Trigonal WTiCSi from first principles

The starting structure is that of WTiC2 (R-3m), with 1/2 of the C replaced by Si in one ordered arrangement.

How was it computed?
Structure relaxed by PBE in a DFT program. Relaxed separately: the machine-learned potential PET-MAD-S 1.6.

Computing times, on virtual CPUs of a shared Intel Xeon (Granite Rapids) server
Method | k-points | One run
PBE | 13×13×13 | 67 s on 1 CPU
r2SCAN | 13×13×13 | 78 s on 1 CPU
PET-MAD-S 1.6 | n/a | under 1 s on 1 CPU
One run is the wall time to compute the 4-atom cell from scratch, at fixed geometry with those k-points, plus any analysis of its bands, orbitals and charges, which differs between methods.

A machine-learned potential finds that this structure, once disturbed, distorts and gains at least 58 meV per atom. The density of states is a broadened average over interpolated bands, and can be 20% or more from the value at the Fermi level itself. The formation energy's elemental references include diamond-cubic C. The Fermi velocity is from interpolated bands, which at times puts it 10 to 20% too low.

Where are the atoms?
data_WTiCSi
_symmetry_space_group_name_H-M 'R3m'
_symmetry_Int_Tables_number 160
_cell_length_a 3.07
_cell_length_b 3.07
_cell_length_c 19.339
_cell_angle_alpha 90
_cell_angle_beta 90
_cell_angle_gamma 120
loop_
_atom_site_label
_atom_site_fract_x
_atom_site_fract_y
_atom_site_fract_z
C1 0 0 0.7501
Si1 0 0 0.252
Ti1 0 0 0.475
W1 0 0 0.0229

What does the calculation predict?
Property | PBE | PET-MAD-S 1.6
Formation energy (eV/atom) | −0.370 | −0.442
Volume per atom (Å³) | 13.15 | 12.88
Bulk modulus (GPa) | n/a | 202
Density of states at E_F (states/eV per atom) | 0.74 | n/a
Mean Fermi velocity (10⁵ m/s) | 3.8 | n/a

It has no band gap in PBE, and the states at the Fermi level are mainly Ti d and W d.

What is known of its stability?
At 0 K, PET-MAD-S 1.6 finds it unstable, with imaginary vibration in a supercell of 16 atoms (down to 53i cm⁻¹).